Crystal record: CrFeCN (P3m1)

CrFeCN was derived from CrFeN2 (P3m1; itself made from MnN by substitution) by making a 1 + 1 superlattice of N and C (0001) planes.

The geometry is from PBE (VASP, 520 eV cutoff) under symmetry constraints. Single-point runs followed with r2SCAN (Quantum ESPRESSO). Values from the machine-learned potential PET-OMat-S follow a separate relaxation.

Computing times, on virtual CPUs of a shared server
Method | k-points | One run
PBE (VASP) | 13×13×7 | not given
r2SCAN (Quantum ESPRESSO) | 13×13×7 | 9.7 min on 4 CPUs
PET-OMat-S | n/a | under 1 s on 1 CPU
One run is the wall time to compute the 4-atom cell from scratch, at fixed geometry with those k-points, plus any analysis of its bands, orbitals and charges, which differs between methods.

The cell's proportions changed by 37% as it relaxed. The relaxed crystal lies within 0.1 Å of the higher symmetry P-6m2. In a test of crystals so near a higher symmetry, about one in twenty had stopped over 1 meV per atom short of its minimum. The density of states is a broadened average over interpolated bands, and can be 20% or more from the value at the Fermi level itself. The formation energy's elemental references include diamond-cubic C. Bulk CrFeCN (1 + 1 superlattice) was computed with parallel spins. At its relaxed geometry under PBE, the lower of two antiparallel starts ends about 30 meV per magnetic atom higher, and no other order was tried.

The crystal is trigonal (P3m1). Its primitive cell in POSCAR format:
CrFeCN
1.0
3.3015 0 0
-1.6508 2.8592 0
0 0 4.061
C N Cr Fe
1 1 1 1
Direct
0 0 0.5585
0.6667 0.3333 0.0621
0 0 0.0564
0.6667 0.3333 0.567

Property | Method and value
Formation energy (eV/atom) | PBE gives 0.064, PET-OMat-S gives 0.029
Spin moment per atom (μB) | PBE gives 0.57, r2SCAN gives 1.06
Volume per atom (Å³) | PBE gives 9.58, PET-OMat-S gives 9.52
Bulk modulus (GPa) | PET-OMat-S gives 201
Density of states within 0.4 eV of E_F (states/eV per atom) | PBE gives 0.76, r2SCAN gives 0.72

It has no band gap in PBE, and the states at the Fermi level are mainly Fe d and Cr d.

At 0 K, PET-OMat-S finds no imaginary vibration in a supercell of 32 atoms. In PBE it is unstable against its elements.